Relaxed structures: KPdIn

In KPdIn at 1.5 GPa, every K atom was replaced by Na, Rb or Cs. Each began in the structure of KPdIn, and the atoms and the lattice relaxed at 1.5 GPa within its symmetry.

NaPdIn (F-43m), at 1.5 GPa, relaxed in PBE (Quantum ESPRESSO):
{"group": "F-43m", "cell": {"a": 6.499}, "sites": [["In", "4d", 0.25, 0.25, 0.75], ["Na", "4c", 0.25, 0.25, 0.25], ["Pd", "4a", 0, 0, 0]]}

RbPdIn (F-43m), at 1.5 GPa, relaxed in PBE (Quantum ESPRESSO):
{"group": "F-43m", "cell": {"a": 7.127}, "sites": [["In", "4d", 0.25, 0.25, 0.75], ["Pd", "4a", 0, 0, 0], ["Rb", "4c", 0.25, 0.25, 0.25]]}

CsPdIn (F-43m), at 1.5 GPa, relaxed in PBE (Quantum ESPRESSO):
{"group": "F-43m", "cell": {"a": 7.335}, "sites": [["Cs", "4c", 0.25, 0.25, 0.25], ["In", "4d", 0.25, 0.25, 0.75], ["Pd", "4a", 0, 0, 0]]}
